Au5AgSi (P4/mmm)

This crystal was built from Au5AgGa (P4/mmm) by replacing Ga by Si.

The geometry is from r2SCAN (our DFT code, 500 eV cutoff) under symmetry constraints. Values from PBEsol (our DFT code) and the machine-learned potential PET-OMAD-S follow a separate relaxation.

Computing times, on virtual CPUs of a shared AMD EPYC server
Method | k-points | One run
r2SCAN (our DFT code) | 9×9×5 | 51 s on 1 CPU
PBEsol (our DFT code) | 9×9×5 | 32 s on 1 CPU
TM (VASP) | 9×9×5 | not given
r2SCAN+rVV10 (VASP) | 9×9×5 | not given
HSE06 (our DFT code) | 7×7×4 | 50 s on 4 CPUs
HISS+SOC (our DFT code) | 7×7×4 | 2.2 min on 16 CPUs
PET-OMAD-S | n/a | under 1 s on 1 CPU
One run is the wall time to compute the 7-atom cell from scratch, at fixed geometry with those k-points, plus any analysis of its bands, orbitals and charges, which differs between methods.

The resistivity is only the part that phonons cause in a perfect, ordered crystal, by the Boltzmann equation with harmonic phonons and no thermal expansion. In tests, half of 74 compounds measured 1.1 to 2 times r2SCAN's value, or 1.2 to 2.1 times PBEsol's, in part from their defects. A quarter measured more, carbides often several times as much, and a few about a third less than was computed. Spin-orbit coupling is left out, and can matter with Au: in tests with Ta, W, Re, Ir and Pt, leaving it out put the resistivity 4 to 36% low. The mean over directions is the inverse of the mean conductivity, and is near a polycrystal's value.

Property | Method and value
Formation energy (eV/atom) | r2SCAN gives −0.038, PBEsol gives −0.065, PET-OMAD-S gives −0.058
Volume per atom (Å³) | r2SCAN gives 17.57, PBEsol gives 17.11, PET-OMAD-S gives 17.06
Resistivity from phonons at 300 K (mean over directions), in μΩ cm | r2SCAN gives 9.35, PBEsol gives 8.70
Bulk modulus (GPa) | PBEsol gives 152, PET-OMAD-S gives 140

It has no band gap in r2SCAN. It has none in HSE06 or HISS+SOC either.

At 0 K, r2SCAN finds no imaginary vibration in a supercell of 126 atoms.

The crystal is tetragonal (P4/mmm). Its primitive cell in extended XYZ format, in Å:
7
Lattice="4.1927 0 0 0 4.1927 0 0 0 6.9973" pbc="T T T"
Si 2.096 2.096 3.499
Ag 0 0 0
Au 2.096 2.096 0
Au 0 2.096 2.042
Au 0 2.096 4.955
Au 2.096 0 2.042
Au 2.096 0 4.955